Relaxed structures from a DFT study of Na on Si's site in SiO2 (P3221)

They can include metastable forms and reference structures, such as a clean host or a free molecule. Learned potentials proposed many of the starting structures, and made any amorphous part.

A periodic cell (NaO48Si23, charge +3), relaxed in HSE06:
72
Lattice="-4.9196 -8.521 0 -9.8392 0 0 0 0 -10.8317" pbc="T T T"
Si -8.512 -6.316 -10.715
O -9.651 -2.173 -10.426
O -12.025 -5.966 -10.188
O -7.149 -2.89 -10.164
O -7.147 -5.91 -10.003
Si -8.659 -3.341 -9.977
O -4.817 -1.631 -10.033
O -4.648 -6.652 -9.81
O -9.616 -6.856 -9.697
O -2.32 -2.429 -9.639
Si -11.071 -6.565 -9.061
Si -6.003 -6.482 -8.994
Si -3.74 -2.136 -8.945
O -9.018 -3.942 -8.559
O -11.489 -8.084 -8.5
O -6.493 -7.926 -8.488
O -4.242 -3.505 -8.281
O -10.925 -5.578 -7.79
O -3.571 -0.986 -7.797
O -12.756 -8.176 -7.691
O -5.819 -5.517 -7.717
Si -7.36 -8.466 -7.258
Si -9.981 -4.343 -7.31
O -7.861 -0.819 -7.189
Si -5.094 -4.213 -7.13
O -10.868 -3.111 -6.787
Na -10.211 -8.239 -6.563
O -8.227 -7.28 -6.553
O -6.224 -3.209 -6.549
O -1.491 -0.603 -6.154
O -9.029 -4.816 -6.102
O -4.076 -4.569 -5.905
O -7.095 -0.757 -5.898
Si -11.004 -2.06 -5.567
Si -8.511 -6.161 -5.409
Si -6.395 -2.175 -5.347
O -4.933 -1.704 -4.786
O -9.671 -1.966 -4.704
O -7.196 -5.86 -4.569
O -2.397 -2.5 -4.598
O -9.717 -6.785 -4.499
Si -3.714 -5.139 -4.477
O -12.024 -5.538 -4.288
O -7.234 -2.728 -4.113
O -4.665 -6.339 -4.029
Si -3.736 -2.162 -3.812
Si -10.974 -6.519 -3.514
Si -8.675 -2.32 -3.507
Si -6.178 -6.375 -3.446
O -4.133 -3.821 -3.319
O -11.594 -7.937 -3.094
O -6.576 -7.84 -2.947
O -9.163 -3.641 -2.725
O -3.546 -1.123 -2.606
O -8.574 -1.106 -2.465
O -6.164 -5.268 -2.252
O -10.564 -5.757 -2.139
Si -12.52 -8.493 -1.875
Si -5.035 -4.203 -1.857
Si -2.615 -0.004 -1.852
Si -10.088 -4.324 -1.642
O -5.623 -2.792 -1.444
O -13.379 -7.273 -1.276
O -8.37 -7.314 -1.132
O -11.276 -3.386 -1.126
O -4.018 -4.776 -0.776
O -1.733 -0.752 -0.745
O -6.705 -0.576 -0.671
O -9.049 -4.679 -0.289
Si -3.603 -6.19 -0.094
Si -1.369 -2.148 -0.058
Si -6.081 -1.948 -0.13

A periodic cell (NaO48Si23, charge +2, net moment 1 μB), relaxed in HSE06:
72
Lattice="-4.9196 -8.521 0 -9.8392 0 0 0 0 -10.8317" pbc="T T T"
Si -8.576 -6.158 -10.775
O -9.754 -2.041 -10.403
O -12.116 -5.763 -10.169
O -7.235 -5.789 -10.011
O -4.893 -1.74 -10.031
O -4.75 -6.629 -9.941
Si -8.809 -3.221 -9.891
O -7.296 -2.774 -9.928
O -9.716 -6.773 -9.841
O -2.382 -2.464 -9.71
Si -11.142 -6.484 -9.135
Si -6.089 -6.481 -9.089
Si -3.789 -2.24 -8.975
O -11.684 -7.987 -8.676
O -6.651 -7.918 -8.627
O -9.209 -3.864 -8.507
O -4.231 -3.609 -8.282
O -10.937 -5.647 -7.772
O -5.894 -5.576 -7.782
O -3.605 -1.083 -7.841
Si -2.473 -0.018 -7.346
Si -10.031 -4.41 -7.223
Si -4.93 -4.472 -7.125
Na -10.331 -8.395 -6.851
O -8.302 -7.445 -6.551
O -10.949 -3.27 -6.585
O -7.122 -1.3 -6.431
O -1.378 -0.672 -6.383
O -3.783 -5.21 -6.271
O -5.84 -3.525 -6.199
O -12.468 -7.634 -6.142
O -8.974 -4.943 -6.135
O -8.055 -0.411 -5.862
Si -1.205 -2.038 -5.54
Si -8.397 -6.267 -5.427
Si -13.139 -6.351 -5.264
Si -6.287 -2.271 -5.333
O -6.943 -6.017 -4.824
O -4.977 -1.463 -4.824
O -2.47 -2.201 -4.579
O -9.727 -1.965 -4.646
O -11.886 -5.792 -4.417
O -4.496 -6.86 -4.33
O -9.441 -6.761 -4.286
O -7.232 -2.625 -4.112
Si -3.818 -1.942 -3.768
Si -5.926 -6.497 -3.667
Si -10.816 -6.545 -3.464
Si -8.662 -2.232 -3.493
O -4.21 -3.365 -3.131
O -11.4 -7.954 -2.955
O -6.482 -7.829 -2.96
O -9.09 -3.555 -2.676
O -5.854 -5.317 -2.582
O -3.667 -0.815 -2.62
O -8.551 -0.985 -2.491
O -10.612 -5.616 -2.144
Si -5.037 -4.086 -1.957
Si -7.555 -8.342 -1.889
Si -12.462 -8.441 -1.826
Si -10.124 -4.186 -1.668
O -13.282 -7.165 -1.294
O -6.018 -2.989 -1.308
O -8.334 -7.059 -1.235
O -11.297 -3.195 -1.237
O -4.086 -4.661 -0.789
O -1.873 -0.607 -0.701
O -6.768 -0.592 -0.578
O -9.145 -4.526 -0.26
Si -3.653 -6.065 -0.142
Si -6.225 -2.011 -0.051
Si -1.452 -2.025 -0.099

A periodic cell (NaO48Si23, charge +1), relaxed in HSE06:
72
Lattice="-4.9196 -8.521 0 -9.8392 0 0 0 0 -10.8317" pbc="T T T"
Si -10.572 -2.091 -10.466
O -7.372 -5.946 -10.235
O -4.482 -1.855 -10.247
O -12.134 -5.955 -10.136
O -4.817 -6.534 -9.789
O -9.757 -6.933 -9.736
O -6.934 -2.551 -9.748
O -1.982 -2.401 -9.502
O -9.322 -1.554 -9.446
Si -6.271 -6.254 -9.141
Si -11.099 -6.418 -9.009
Si -3.503 -2.197 -9.013
Si -8.062 -2.395 -8.641
O -6.631 -7.597 -8.303
O -8.803 -3.768 -8.284
O -11.922 -7.649 -8.188
O -3.981 -3.53 -8.244
O -6.134 -5.029 -8.132
Na -14.24 -8.256 -7.963
O -3.522 -0.976 -7.958
O -10.83 -5.315 -7.894
Si -4.936 -4.381 -7.279
O -7.318 -1.84 -7.251
Si -7.522 -8.42 -7.214
Si -9.841 -4.278 -7.166
O -11.61 -7.708 -6.801
O -4.067 -5.562 -6.602
O -10.699 -3.074 -6.547
O -8.529 -7.505 -6.368
O -1.428 -0.564 -6.296
O -12.847 -7.871 -6.124
O -5.672 -3.551 -6.14
O -8.974 -4.952 -6.006
Si -6.512 -2.227 -5.798
Si -1.366 -1.984 -5.481
Si -13.327 -6.425 -5.384
Si -8.549 -6.309 -5.275
O -2.864 -2.322 -5.024
O -7.733 -2.462 -4.795
O -5.354 -1.466 -4.841
O -7.06 -6.192 -4.701
O -12.044 -5.768 -4.706
O -4.59 -6.866 -4.309
O -10.204 -1.86 -4.23
O -9.596 -6.559 -4.087
Si -4.067 -2.074 -3.972
Si -6.02 -6.634 -3.563
Si -8.746 -2.167 -3.591
Si -11.033 -6.138 -3.489
O -4.405 -3.515 -3.301
O -6.47 -7.97 -2.805
O -11.512 -7.436 -2.688
O -3.459 -1.19 -2.73
O -8.265 -0.925 -2.701
O -11.032 -4.799 -2.573
O -8.803 -3.463 -2.641
O -5.94 -5.456 -2.478
Si -5.038 -4.221 -1.993
Si -12.385 -8.418 -1.776
Si -2.396 -0.374 -1.791
Si -9.772 -4.306 -1.676
O -9.12 -5.695 -1.222
O -5.929 -3.127 -1.231
O -13.463 -7.51 -0.986
O -3.974 -4.849 -0.93
O -1.287 -1.162 -0.861
O -8.203 -8.065 -0.73
O -6.505 -0.639 -0.703
O -10.097 -3.459 -0.344
Si -8.645 -6.679 -0.067
Si -3.69 -6.187 -0.078
Si -5.949 -2.018 -0.071

A periodic cell (NaO48Si23, net moment 1 μB), relaxed in HSE06:
72
Lattice="-4.9196 -8.521 0 -9.8392 0 0 0 0 -10.8317" pbc="T T T"
Si -10.661 -2.137 -10.579
O -7.117 -6.055 -10.281
O -11.942 -5.909 -10.211
O -4.629 -1.804 -10.123
O -7.083 -2.665 -9.8
O -9.554 -6.782 -9.713
O -4.595 -6.42 -9.667
O -2.098 -2.489 -9.67
O -9.454 -1.603 -9.558
Si -6.096 -6.259 -9.085
Si -11.006 -6.545 -9.033
Si -3.535 -2.2 -9.011
Si -8.251 -2.466 -8.725
O -11.697 -7.899 -8.499
O -8.987 -3.862 -8.394
O -6.402 -7.632 -8.272
O -3.963 -3.53 -8.21
Na -13.875 -8.278 -8.095
O -6.125 -5.036 -8.057
O -3.385 -0.956 -7.996
O -10.882 -5.501 -7.801
O -7.689 -1.796 -7.371
Si -7.378 -8.421 -7.23
Si -9.926 -4.364 -7.183
Si -5.007 -4.236 -7.201
O -10.786 -3.159 -6.551
O -8.362 -7.44 -6.432
O -4.184 -5.396 -6.378
O -5.797 -3.135 -6.373
O -1.401 -0.618 -6.24
O -11.746 -8.379 -6.055
O -13.079 -7.969 -5.967
O -8.988 -4.936 -6.011
Si -6.653 -1.786 -5.904
Si -1.416 -2.058 -5.475
Si -13.375 -6.42 -5.317
Si -8.489 -6.284 -5.311
O -2.927 -2.369 -5.044
O -7.798 -2.216 -4.846
O -5.366 -1.394 -4.767
O -7.037 -6.057 -4.663
O -11.992 -5.878 -4.739
O -4.588 -6.757 -4.157
O -10.3 -1.952 -4.186
O -9.534 -6.669 -4.15
Si -4.119 -2.074 -3.982
Si -8.792 -2.114 -3.613
Si -6.048 -6.549 -3.495
Si -10.971 -6.269 -3.542
O -4.441 -3.529 -3.303
O -6.549 -7.915 -2.835
O -11.473 -7.541 -2.71
O -8.745 -3.464 -2.727
O -3.469 -1.213 -2.741
O -10.913 -4.938 -2.619
O -8.409 -0.889 -2.638
O -5.964 -5.427 -2.352
Si -5.028 -4.183 -1.95
Si -12.439 -8.405 -1.762
Si -9.685 -4.332 -1.752
Si -2.437 -0.359 -1.833
O -8.894 -5.617 -1.228
O -5.903 -3.064 -1.218
O -13.441 -7.388 -1.006
O -3.928 -4.762 -0.89
O -1.319 -1.154 -0.942
O -8.232 -8.062 -0.755
O -6.624 -0.645 -0.652
O -10.145 -3.474 -0.476
Si -8.488 -6.634 -0.07
Si -3.553 -6.092 -0.047
Si -6.054 -2.015 -0.015

A periodic cell (NaO48Si23, charge -1), relaxed in HSE06:
72
Lattice="-4.9196 -8.521 0 -9.8392 0 0 0 0 -10.8317" pbc="T T T"
Si -6.11 -2.097 -10.8
Si -10.747 -2.033 -10.6
O -6.872 -6.313 -10.287
O -11.736 -5.807 -10.333
O -4.672 -1.8 -10.126
O -7.169 -2.626 -9.719
O -2.147 -2.531 -9.709
O -9.357 -6.698 -9.642
O -4.38 -6.339 -9.599
O -9.537 -1.535 -9.584
Si -10.921 -6.655 -9.15
Si -5.898 -6.271 -9.038
Si -3.546 -2.128 -9.026
O -11.571 -8.038 -8.949
Si -8.375 -2.39 -8.686
O -9.143 -3.774 -8.373
Na -13.59 -8.185 -8.262
O -3.272 -0.799 -8.158
O -6.148 -7.586 -8.112
O -6.05 -4.978 -8.106
O -3.957 -3.376 -8.106
O -10.898 -5.641 -7.84
O -7.854 -1.674 -7.349
Si -7.234 -8.432 -7.233
Si -10.019 -4.465 -7.206
Si -5.043 -4.11 -7.163
O -5.927 -2.998 -6.452
O -8.205 -7.496 -6.372
O -10.953 -3.39 -6.441
O -4.223 -5.224 -6.274
O -1.385 -0.811 -6.279
O -12.973 -7.727 -6.214
O -8.977 -5.013 -6.103
Si -6.8 -1.677 -5.867
O -11.81 -8.438 -5.708
Si -1.523 -2.197 -5.446
Si -13.368 -6.361 -5.346
Si -8.463 -6.303 -5.324
O -3.057 -2.381 -5.012
O -7.955 -2.266 -4.891
O -7.061 -5.963 -4.61
O -12.038 -5.817 -4.626
O -5.502 -1.46 -4.639
O -4.609 -6.82 -4.238
O -9.547 -6.729 -4.211
O -10.435 -2.08 -4.133
Si -4.226 -2.1 -3.915
Si -8.893 -2.14 -3.631
Si -6.038 -6.591 -3.533
Si -10.961 -6.349 -3.537
O -4.531 -3.547 -3.217
O -6.599 -7.99 -2.98
O -11.499 -7.638 -2.762
O -8.731 -3.491 -2.771
O -3.536 -1.251 -2.688
O -8.557 -0.879 -2.675
O -10.771 -5.127 -2.494
O -5.894 -5.577 -2.301
Si -5.024 -4.29 -1.875
Si -2.536 -0.279 -1.877
Si -12.469 -8.487 -1.807
Si -9.637 -4.287 -1.712
O -8.386 -7.819 -1.006
O -5.936 -3.321 -0.999
O -13.347 -7.45 -0.935
O -8.659 -5.257 -0.926
O -3.817 -4.83 -0.938
O -6.638 -0.862 -0.842
O -1.476 -0.933 -0.821
O -10.261 -3.26 -0.661
Si -8.36 -6.537 -0.033
Si -13.212 -6.104 -0.044

A periodic cell (NaO48Si23, charge -3), relaxed in HSE06:
72
Lattice="-4.9196 -8.521 0 -9.8392 0 0 0 0 -10.8317" pbc="T T T"
Si -8.446 -6.263 -10.8
Si -13.371 -6.228 -10.805
Si -6.197 -1.998 -10.703
O -11.869 -6.01 -10.297
O -9.548 -1.933 -10.237
O -7.02 -5.94 -10.121
O -4.713 -1.724 -10.128
O -2.256 -2.568 -9.822
O -9.432 -6.819 -9.692
O -4.562 -6.485 -9.605
O -7.196 -2.584 -9.598
Si -10.979 -6.824 -9.149
Si -3.624 -2.203 -9.05
O -11.491 -8.257 -8.931
Si -5.987 -6.296 -8.896
Si -8.702 -2.489 -8.932
O -9.234 -4.04 -8.683
O -6.458 -7.711 -8.293
O -4.108 -3.509 -8.26
O -3.359 -1.022 -8.007
O -10.938 -5.79 -7.858
O -6.077 -5.096 -7.817
O -8.96 -1.714 -7.631
Si -10.043 -4.545 -7.378
Na -7.811 -0.007 -7.216
Si -2.405 -0.006 -7.221
Si -5.132 -3.986 -7.087
O -4.064 -6.839 -6.804
O -10.985 -3.435 -6.643
O -6.024 -2.741 -6.601
O -8.268 -7.514 -6.422
O -9.01 -5.021 -6.213
O -1.521 -0.821 -6.163
O -4.31 -4.489 -5.789
Si -10.889 -2.236 -5.562
Si -3.788 -6.038 -5.522
O -6.553 -0.274 -5.513
Si -8.536 -6.317 -5.399
Si -6.048 -1.711 -5.306
O -12.115 -5.941 -4.872
O -9.466 -2.053 -4.849
O -4.497 -1.727 -4.773
O -7.173 -5.946 -4.622
O -9.633 -6.776 -4.322
O -2.083 -2.594 -4.337
O -4.622 -6.563 -4.198
O -6.934 -2.52 -4.151
Si -11.119 -6.505 -3.753
Si -3.509 -2.269 -3.661
Si -6.06 -6.411 -3.553
Si -8.436 -2.294 -3.646
O -6.471 -7.845 -2.942
O -11.61 -7.749 -2.864
O -8.891 -3.645 -2.887
O -4.121 -3.554 -2.907
O -10.908 -5.321 -2.645
O -8.555 -1.061 -2.592
O -3.364 -1.132 -2.507
O -6.005 -5.329 -2.359
Si -9.95 -4.304 -1.872
Si -12.547 -8.514 -1.813
Si -7.394 -8.519 -1.813
Si -5.024 -4.205 -1.747
O -10.919 -3.173 -1.254
O -8.298 -7.386 -1.134
O -13.486 -7.45 -1.041
O -5.973 -3.165 -0.994
O -6.696 -0.749 -0.751
O -9.066 -4.975 -0.709
O -3.986 -4.867 -0.712
O -1.57 -0.666 -0.667
Si -10.982 -2.096 -0.057

A periodic cell (NaO48Si23, charge -2, net moment 1 μB), relaxed in HSE06:
72
Lattice="-4.9196 -8.521 0 -9.8392 0 0 0 0 -10.8317" pbc="T T T"
Si -13.368 -6.222 -10.793
Si -8.443 -6.226 -10.822
Si -6.206 -2.01 -10.714
O -11.86 -5.968 -10.32
O -9.535 -1.958 -10.285
O -6.987 -5.934 -10.177
O -4.714 -1.709 -10.171
O -2.25 -2.557 -9.831
O -9.403 -6.745 -9.674
O -7.181 -2.578 -9.573
O -4.519 -6.496 -9.543
Si -10.961 -6.767 -9.172
Si -3.629 -2.182 -9.093
O -11.465 -8.206 -8.981
Si -8.714 -2.481 -8.957
Si -6.003 -6.318 -8.948
O -9.227 -4.024 -8.647
O -6.458 -7.712 -8.292
O -4.143 -3.493 -8.32
O -3.382 -1.017 -8.028
O -10.986 -5.757 -7.855
O -6.042 -5.165 -7.808
O -9.008 -1.656 -7.689
Si -10.063 -4.53 -7.362
Na -7.643 -0.142 -7.286
Si -5.141 -3.987 -7.155
Si -2.434 -0.007 -7.235
O -13.817 -6.997 -6.635
O -10.995 -3.413 -6.629
O -6.021 -2.802 -6.55
O -8.302 -7.514 -6.44
O -9.046 -5.026 -6.191
O -1.542 -0.799 -6.164
O -4.201 -4.592 -5.958
Si -10.896 -2.209 -5.553
O -6.55 -0.307 -5.498
Si -8.541 -6.323 -5.406
Si -3.707 -5.998 -5.359
Si -6.041 -1.746 -5.264
O -9.456 -2.012 -4.875
O -12.053 -5.944 -4.795
O -4.488 -1.769 -4.758
O -7.148 -5.953 -4.669
O -9.59 -6.797 -4.283
O -2.071 -2.583 -4.315
O -4.637 -6.588 -4.193
O -6.944 -2.529 -4.12
Si -11.049 -6.527 -3.666
Si -8.456 -2.279 -3.648
Si -3.497 -2.278 -3.628
Si -6.102 -6.425 -3.547
O -6.51 -7.858 -2.956
O -8.924 -3.637 -2.917
O -4.112 -3.593 -2.915
O -11.603 -7.776 -2.842
O -10.886 -5.347 -2.572
O -8.582 -1.042 -2.601
O -3.388 -1.146 -2.471
O -6.011 -5.337 -2.376
Si -9.948 -4.27 -1.856
Si -7.422 -8.514 -1.799
Si -7.649 0 -1.796
Si -5.039 -4.211 -1.745
O -10.945 -3.143 -1.282
O -8.327 -7.362 -1.147
O -13.495 -7.439 -1.031
O -6 -3.171 -1.014
O -9.04 -4.913 -0.696
O -4.031 -4.873 -0.685
O -6.736 -0.764 -0.738
O -1.577 -0.631 -0.652
Si -10.988 -2.077 -0.074

A periodic cell (NaO48Si23, charge -2, net moment 1 μB), relaxed in HSE06:
72
Lattice="-4.9196 -8.521 0 -9.8392 0 0 0 0 -10.8317" pbc="T T T"
Si -13.393 -6.263 -10.795
Si -8.447 -6.247 -10.817
Si -6.163 -2.015 -10.734
O -9.503 -2.005 -10.336
O -11.907 -6.143 -10.194
O -7.013 -5.945 -10.148
O -4.689 -1.757 -10.134
O -2.209 -2.553 -9.813
O -9.44 -6.787 -9.689
O -4.577 -6.618 -9.617
O -7.16 -2.56 -9.608
Si -3.595 -2.232 -9.056
Si -10.921 -6.747 -9.028
Si -8.691 -2.522 -9
Si -6.004 -6.35 -8.926
O -9.189 -4.066 -8.675
O -11.355 -8.222 -8.597
O -6.503 -7.748 -8.318
O -4.041 -3.573 -8.296
O -3.404 -1.054 -7.99
O -6.035 -5.143 -7.856
O -10.916 -5.717 -7.78
O -9.03 -1.737 -7.724
Si -9.991 -4.47 -7.327
Na -8.088 0 -7.23
Si -2.467 -0.001 -7.231
Si -5.071 -4.053 -7.136
O -4.121 -6.793 -6.731
O -5.996 -2.807 -6.681
O -10.955 -3.379 -6.609
O -8.321 -7.464 -6.474
O -8.962 -4.948 -6.165
O -1.588 -0.777 -6.142
O -6.432 -0.299 -5.866
O -4.267 -4.458 -5.789
Si -3.773 -6.002 -5.46
Si -10.924 -2.174 -5.535
Si -8.514 -6.289 -5.406
Si -6 -1.774 -5.434
O -12.079 -5.969 -4.857
O -9.498 -1.906 -4.844
O -4.519 -1.738 -4.774
O -7.128 -5.967 -4.648
O -9.607 -6.765 -4.327
O -2.093 -2.582 -4.313
O -6.987 -2.376 -4.268
O -4.582 -6.512 -4.12
Si -11.081 -6.507 -3.729
Si -8.473 -2.256 -3.666
Si -3.527 -2.278 -3.645
Si -6.054 -6.418 -3.535
O -11.575 -7.839 -2.954
O -8.937 -3.64 -2.972
O -6.486 -7.852 -2.941
O -4.111 -3.584 -2.901
O -10.898 -5.382 -2.577
O -8.508 -1.103 -2.528
O -3.407 -1.127 -2.507
O -6.036 -5.331 -2.34
Si -9.944 -4.295 -1.889
Si -12.493 -8.52 -1.814
Si -2.498 -0.001 -1.816
Si -5.026 -4.225 -1.741
O -10.952 -3.189 -1.287
O -13.427 -7.412 -1.105
O -8.328 -7.396 -1.125
O -5.978 -3.132 -1.06
O -9.033 -4.941 -0.729
O -4.024 -4.879 -0.653
O -6.662 -0.68 -0.67
O -1.567 -0.67 -0.688
Si -10.973 -2.102 -0.092

A periodic cell (NaO48Si23, charge +3), relaxed in DD-RSH-CAM:
72
Lattice="-4.9196 -8.521 0 -9.8392 0 0 0 0 -10.8317" pbc="T T T"
Si -8.567 -6.333 -10.704
O -9.705 -2.226 -10.452
O -7.212 -2.906 -10.257
O -12.132 -6.016 -10.101
Si -8.692 -3.356 -10.012
O -4.781 -6.613 -9.933
O -7.256 -5.928 -9.929
O -4.906 -1.691 -9.943
O -9.708 -6.847 -9.744
O -2.389 -2.41 -9.72
Si -11.106 -6.555 -9.038
Si -6.037 -6.436 -9.004
Si -3.743 -2.112 -8.937
O -9.043 -3.909 -8.588
O -11.465 -8.043 -8.408
O -6.459 -7.843 -8.405
O -4.151 -3.431 -8.165
O -3.525 -0.92 -7.867
O -10.898 -5.547 -7.826
O -5.756 -5.43 -7.805
O -12.656 -8.17 -7.675
Si -9.938 -4.356 -7.335
Si -7.322 -8.47 -7.244
O -7.727 -0.862 -7.192
Si -5.045 -4.196 -7.111
O -10.803 -3.182 -6.712
Na -10.143 -8.266 -6.563
O -6.177 -3.23 -6.521
O -8.169 -7.353 -6.45
O -8.949 -4.889 -6.211
O -1.481 -0.699 -6.207
O -7.022 -0.789 -5.984
O -4.103 -4.612 -5.878
Si -11.019 -2.11 -5.554
Si -8.513 -6.178 -5.411
Si -6.388 -2.187 -5.363
O -4.966 -1.726 -4.753
O -9.786 -6.726 -4.576
O -2.453 -2.507 -4.644
O -9.756 -2 -4.617
O -7.275 -5.851 -4.494
Si -3.75 -5.136 -4.447
O -12.093 -5.554 -4.227
O -7.292 -2.688 -4.182
O -4.733 -6.285 -3.995
Si -3.747 -2.158 -3.82
Si -10.978 -6.485 -3.53
Si -8.679 -2.286 -3.501
Si -6.223 -6.319 -3.407
O -4.138 -3.798 -3.323
O -11.536 -7.881 -3.041
O -6.61 -7.758 -2.881
O -3.517 -1.093 -2.663
O -9.104 -3.548 -2.625
O -8.507 -1.044 -2.539
O -6.166 -5.199 -2.252
O -10.483 -5.7 -2.222
Si -12.465 -8.493 -1.879
Si -4.998 -4.201 -1.867
Si -2.626 -0.002 -1.849
Si -10.054 -4.307 -1.644
O -5.524 -2.812 -1.381
O -13.317 -7.324 -1.229
O -8.369 -7.358 -1.069
O -11.269 -3.426 -1.135
O -3.975 -4.848 -0.866
O -1.752 -0.816 -0.81
O -6.674 -0.639 -0.716
O -9.075 -4.705 -0.288
Si -3.633 -6.221 -0.107
Si -1.399 -2.184 -0.098
Si -6.088 -1.983 -0.124

A periodic cell (NaO48Si23, charge +2, net moment 1 μB), relaxed in DD-RSH-CAM:
72
Lattice="-4.9196 -8.521 0 -9.8392 0 0 0 0 -10.8317" pbc="T T T"
Si -8.601 -6.161 -10.778
O -9.825 -2.095 -10.405
O -12.196 -5.814 -10.108
O -4.837 -6.576 -9.983
O -7.311 -5.799 -9.962
O -7.371 -2.784 -10.007
O -4.98 -1.803 -9.953
O -9.77 -6.738 -9.893
Si -8.856 -3.246 -9.927
O -2.466 -2.449 -9.775
Si -11.147 -6.466 -9.134
Si -6.12 -6.423 -9.078
Si -3.81 -2.22 -8.963
O -11.588 -7.977 -8.655
O -6.625 -7.837 -8.552
O -9.224 -3.867 -8.537
O -4.165 -3.543 -8.172
O -3.582 -1.019 -7.913
O -10.926 -5.622 -7.801
O -5.873 -5.471 -7.838
Si -10.002 -4.425 -7.251
Si -2.455 -0.018 -7.346
Si -4.903 -4.451 -7.099
Na -10.302 -8.39 -6.812
O -8.266 -7.501 -6.495
O -10.871 -3.309 -6.548
O -7.056 -1.264 -6.39
O -1.386 -0.749 -6.437
O -3.81 -5.287 -6.287
O -8.947 -5.016 -6.218
O -5.797 -3.525 -6.153
O -12.43 -7.679 -6.02
O -8.003 -0.437 -5.836
Si -1.208 -2.068 -5.553
Si -8.413 -6.295 -5.436
Si -6.281 -2.281 -5.314
Si -13.167 -6.384 -5.25
O -7.003 -6.041 -4.778
O -5.002 -1.495 -4.76
O -2.506 -2.204 -4.651
O -9.788 -1.952 -4.604
O -4.547 -6.859 -4.361
O -9.512 -6.735 -4.352
O -11.954 -5.806 -4.385
O -7.293 -2.627 -4.169
Si -3.792 -1.92 -3.772
Si -5.935 -6.466 -3.67
Si -10.836 -6.515 -3.481
Si -8.676 -2.193 -3.511
O -4.143 -3.293 -3.058
O -11.379 -7.89 -2.903
O -6.451 -7.742 -2.881
O -5.791 -5.245 -2.671
O -3.595 -0.752 -2.7
O -9.09 -3.449 -2.616
O -8.493 -0.934 -2.567
O -10.547 -5.563 -2.218
Si -4.975 -4.085 -1.963
Si -7.528 -8.327 -1.884
Si -12.426 -8.45 -1.825
Si -10.107 -4.164 -1.677
O -5.949 -3.05 -1.258
O -13.253 -7.238 -1.215
O -8.31 -7.084 -1.191
O -11.305 -3.241 -1.227
O -4.042 -4.738 -0.852
O -1.885 -0.665 -0.747
O -6.742 -0.673 -0.639
O -9.157 -4.543 -0.28
Si -3.678 -6.105 -0.135
Si -6.241 -2.062 -0.053
Si -1.493 -2.065 -0.124

A periodic cell (NaO48Si23, charge +1), relaxed in DD-RSH-CAM:
72
Lattice="-4.9196 -8.521 0 -9.8392 0 0 0 0 -10.8317" pbc="T T T"
Si -10.598 -2.059 -10.481
O -4.496 -1.887 -10.23
O -7.429 -6.054 -10.097
O -12.222 -5.942 -10.105
O -4.869 -6.62 -9.881
O -9.855 -6.91 -9.834
O -6.947 -2.507 -9.705
O -1.993 -2.409 -9.534
O -9.347 -1.582 -9.442
Si -6.236 -6.296 -9.12
Si -11.134 -6.382 -9.045
Si -3.486 -2.17 -9.026
Si -8.074 -2.363 -8.616
O -11.929 -7.569 -8.178
O -6.533 -7.567 -8.183
O -5.982 -5.043 -8.205
O -8.781 -3.711 -8.198
O -3.961 -3.431 -8.181
O -3.457 -0.904 -8.055
Na -14.203 -8.295 -7.995
O -10.788 -5.27 -7.988
Si -4.904 -4.331 -7.282
Si -7.47 -8.443 -7.207
Si -9.837 -4.3 -7.164
O -7.335 -1.774 -7.244
O -11.672 -7.589 -6.81
O -4.018 -5.421 -6.522
O -10.709 -3.177 -6.461
O -8.473 -7.583 -6.334
O -1.44 -0.68 -6.329
O -12.892 -7.773 -6.191
O -5.753 -3.537 -6.22
O -9.003 -5.07 -6.068
Si -6.518 -2.213 -5.812
Si -1.362 -2.04 -5.465
Si -13.371 -6.394 -5.372
Si -8.584 -6.378 -5.289
O -2.836 -2.345 -4.956
O -5.321 -1.524 -4.865
O -7.707 -2.432 -4.795
O -7.146 -6.221 -4.657
O -12.118 -5.853 -4.592
O -4.683 -6.866 -4.394
O -10.167 -1.848 -4.269
O -9.66 -6.617 -4.149
Si -4.048 -2.056 -3.946
Si -6.056 -6.624 -3.583
Si -8.732 -2.138 -3.618
Si -11.033 -6.194 -3.464
O -4.418 -3.435 -3.211
O -6.461 -7.918 -2.759
O -3.426 -1.137 -2.754
O -8.819 -3.413 -2.669
O -8.232 -0.906 -2.748
O -11.45 -7.457 -2.606
O -5.928 -5.415 -2.573
O -10.939 -4.863 -2.574
Si -5.036 -4.248 -1.984
Si -12.339 -8.471 -1.775
Si -2.412 -0.318 -1.786
Si -9.738 -4.266 -1.692
O -9.018 -5.562 -1.143
O -5.91 -3.257 -1.106
O -3.989 -4.976 -1.002
O -13.379 -7.59 -0.947
O -8.257 -7.991 -0.797
O -1.35 -1.085 -0.807
O -6.488 -0.766 -0.764
O -10.133 -3.368 -0.43
Si -8.669 -6.652 -0.059
Si -3.708 -6.257 -0.102
Si -5.949 -2.082 -0.04
